Relaxed structures: TiMo2S6

Biaxial strain was applied to TiMo2S6 in the (100) plane. Positive strain is tensile. Indices refer to the conventional cell of the ordered crystal (Cm). The atoms and the rest of the lattice relaxed, so that the only stress is the imposed one.

TiMo2S6 (Cm), relaxed in r2SCAN+D3(BJ) (VASP):
{"group": "Cm", "cell": {"a": 12.195, "b": 3.214, "c": 9.568, "beta": 119.9}, "sites": [["Mo", "2a", 0.0067, 0, 0.0136], ["Mo", "2a", 0.1619, 0.5, 0.3246], ["S", "2a", 0.0559, 0.5, 0.8633], ["S", "2a", 0.1631, 0.5, 0.58], ["S", "2a", 0.2283, 0, 0.1954], ["S", "2a", 0.3359, 0, 0.9209], ["S", "2a", 0.3868, 0.5, 0.5218], ["S", "2a", 0.4965, 0.5, 0.255], ["Ti", "2a", 0.3289, 0, 0.6594]]}

TiMo2S6 (Cm), relaxed in rev-vdW-DF2 (VASP):
{"group": "Cm", "cell": {"a": 12.089, "b": 3.211, "c": 9.538, "beta": 119.56}, "sites": [["Mo", "2a", 0.0052, 0, 0.0108], ["Mo", "2a", 0.1627, 0.5, 0.3263], ["S", "2a", 0.0579, 0.5, 0.8623], ["S", "2a", 0.1617, 0.5, 0.5811], ["S", "2a", 0.2294, 0, 0.1945], ["S", "2a", 0.3333, 0, 0.921], ["S", "2a", 0.3891, 0.5, 0.5221], ["S", "2a", 0.4949, 0.5, 0.255], ["Ti", "2a", 0.3297, 0, 0.6611]]}

TiMo2S6 (Cm), -2% biaxial strain in the (100) plane, relaxed in r2SCAN+D3(BJ) (VASP):
{"group": "Cm", "cell": {"a": 12.228, "b": 3.15, "c": 9.376, "beta": 118.37}, "sites": [["Mo", "2a", 0.3379, 0, 0.6747], ["Mo", "2a", 0.4927, 0.5, 0.9862], ["S", "2a", 0.0015, 0, 0.7384], ["S", "2a", 0.1158, 0, 0.4847], ["S", "2a", 0.1617, 0.5, 0.0732], ["S", "2a", 0.2739, 0.5, 0.8119], ["S", "2a", 0.3351, 0, 0.4133], ["S", "2a", 0.4463, 0, 0.1441], ["Ti", "2a", 0.171, 0.5, 0.3396]]}

TiMo2S6 (Cm), -2% biaxial strain in the (100) plane, relaxed in rev-vdW-DF2 (VASP):
{"group": "Cm", "cell": {"a": 12.122, "b": 3.146, "c": 9.347, "beta": 118.02}, "sites": [["Mo", "2a", 0.0048, 0, 0.0096], ["Mo", "2a", 0.1634, 0.5, 0.328], ["S", "2a", 0.056, 0.5, 0.8547], ["S", "2a", 0.1638, 0.5, 0.5881], ["S", "2a", 0.2265, 0, 0.1868], ["S", "2a", 0.3351, 0, 0.9268], ["S", "2a", 0.3867, 0.5, 0.5157], ["S", "2a", 0.4971, 0.5, 0.2612], ["Ti", "2a", 0.3305, 0, 0.6629]]}

TiMo2S6 (Cm), -1% biaxial strain in the (100) plane, relaxed in r2SCAN+D3(BJ) (VASP):
{"group": "Cm", "cell": {"a": 12.205, "b": 3.182, "c": 9.472, "beta": 119.12}, "sites": [["Mo", "2a", 0.0071, 0, 0.0138], ["Mo", "2a", 0.1619, 0.5, 0.3249], ["S", "2a", 0.0549, 0.5, 0.8597], ["S", "2a", 0.164, 0.5, 0.5833], ["S", "2a", 0.2273, 0, 0.1917], ["S", "2a", 0.337, 0, 0.9239], ["S", "2a", 0.3855, 0.5, 0.5185], ["S", "2a", 0.4974, 0.5, 0.2583], ["Ti", "2a", 0.3289, 0, 0.6598]]}

TiMo2S6 (Cm), -1% biaxial strain in the (100) plane, relaxed in rev-vdW-DF2 (VASP):
{"group": "Cm", "cell": {"a": 12.099, "b": 3.178, "c": 9.442, "beta": 118.78}, "sites": [["Mo", "2a", 0.3371, 0, 0.6731], ["Mo", "2a", 0.4947, 0.5, 0.9894], ["S", "2a", 0.0041, 0, 0.7418], ["S", "2a", 0.1121, 0, 0.4812], ["S", "2a", 0.1657, 0.5, 0.0761], ["S", "2a", 0.2718, 0.5, 0.8093], ["S", "2a", 0.3373, 0, 0.4155], ["S", "2a", 0.4431, 0, 0.1415], ["Ti", "2a", 0.17, 0.5, 0.3382]]}

TiMo2S6 (Cm), +1% biaxial strain in the (100) plane, relaxed in r2SCAN+D3(BJ) (VASP):
{"group": "Cm", "cell": {"a": 12.189, "b": 3.246, "c": 9.664, "beta": 120.73}, "sites": [["Mo", "2a", 0.3382, 0, 0.6757], ["Mo", "2a", 0.4936, 0.5, 0.9867], ["S", "2a", 0.0045, 0, 0.7485], ["S", "2a", 0.1118, 0, 0.4747], ["S", "2a", 0.1654, 0.5, 0.0823], ["S", "2a", 0.2706, 0.5, 0.8008], ["S", "2a", 0.3378, 0, 0.4235], ["S", "2a", 0.4429, 0, 0.1328], ["Ti", "2a", 0.1712, 0.5, 0.341]]}

TiMo2S6 (Cm), +1% biaxial strain in the (100) plane, relaxed in rev-vdW-DF2 (VASP):
{"group": "Cm", "cell": {"a": 12.074, "b": 3.243, "c": 9.633, "beta": 120.38}, "sites": [["Mo", "2a", 0.005, 0, 0.0106], ["Mo", "2a", 0.1626, 0.5, 0.3259], ["S", "2a", 0.0592, 0.5, 0.8662], ["S", "2a", 0.1606, 0.5, 0.5775], ["S", "2a", 0.2307, 0, 0.1984], ["S", "2a", 0.332, 0, 0.9177], ["S", "2a", 0.3906, 0.5, 0.5257], ["S", "2a", 0.4938, 0.5, 0.2514], ["Ti", "2a", 0.3295, 0, 0.6605]]}

TiMo2S6 (Cm), +2% biaxial strain in the (100) plane, relaxed in r2SCAN+D3(BJ) (VASP):
{"group": "Cm", "cell": {"a": 12.18, "b": 3.278, "c": 9.76, "beta": 121.6}, "sites": [["Mo", "2a", 0.0061, 0, 0.0129], ["Mo", "2a", 0.1617, 0.5, 0.3241], ["S", "2a", 0.0586, 0.5, 0.8712], ["S", "2a", 0.161, 0.5, 0.5729], ["S", "2a", 0.2307, 0, 0.2033], ["S", "2a", 0.3332, 0, 0.9142], ["S", "2a", 0.3897, 0.5, 0.5292], ["S", "2a", 0.4943, 0.5, 0.2477], ["Ti", "2a", 0.3287, 0, 0.6585]]}

TiMo2S6 (Cm), +2% biaxial strain in the (100) plane, relaxed in rev-vdW-DF2 (VASP):
{"group": "Cm", "cell": {"a": 12.059, "b": 3.275, "c": 9.728, "beta": 121.25}, "sites": [["Mo", "2a", 0.3375, 0, 0.6743], ["Mo", "2a", 0.4953, 0.5, 0.9898], ["S", "2a", 0.0074, 0, 0.7524], ["S", "2a", 0.1079, 0, 0.4704], ["S", "2a", 0.1694, 0.5, 0.0858], ["S", "2a", 0.268, 0.5, 0.7975], ["S", "2a", 0.3406, 0, 0.4262], ["S", "2a", 0.4394, 0, 0.1297], ["Ti", "2a", 0.1706, 0.5, 0.3399]]}

TiMo2S6 (Cm), +2% biaxial strain in the (100) plane, other dimensions held, relaxed in r2SCAN+D3(BJ) (VASP):
{"group": "Cm", "cell": {"a": 12.253, "b": 3.278, "c": 9.759, "beta": 120.38}, "sites": [["Mo", "2a", 0.0062, 0, 0.0129], ["Mo", "2a", 0.1617, 0.5, 0.3244], ["S", "2a", 0.0564, 0.5, 0.8679], ["S", "2a", 0.1634, 0.5, 0.5758], ["S", "2a", 0.2276, 0, 0.1992], ["S", "2a", 0.3361, 0, 0.9182], ["S", "2a", 0.3863, 0.5, 0.5248], ["S", "2a", 0.497, 0.5, 0.251], ["Ti", "2a", 0.3293, 0, 0.6598]]}

TiMo2S6 (Cm), +2% biaxial strain in the (100) plane, other dimensions held, relaxed in rev-vdW-DF2 (VASP):
{"group": "Cm", "cell": {"a": 12.147, "b": 3.275, "c": 9.728, "beta": 120.05}, "sites": [["Mo", "2a", 0.3373, 0, 0.6738], ["Mo", "2a", 0.4953, 0.5, 0.99], ["S", "2a", 0.0045, 0, 0.749], ["S", "2a", 0.1113, 0, 0.4748], ["S", "2a", 0.1664, 0.5, 0.0818], ["S", "2a", 0.2714, 0.5, 0.8017], ["S", "2a", 0.338, 0, 0.4231], ["S", "2a", 0.4418, 0, 0.133], ["Ti", "2a", 0.17, 0.5, 0.3388]]}
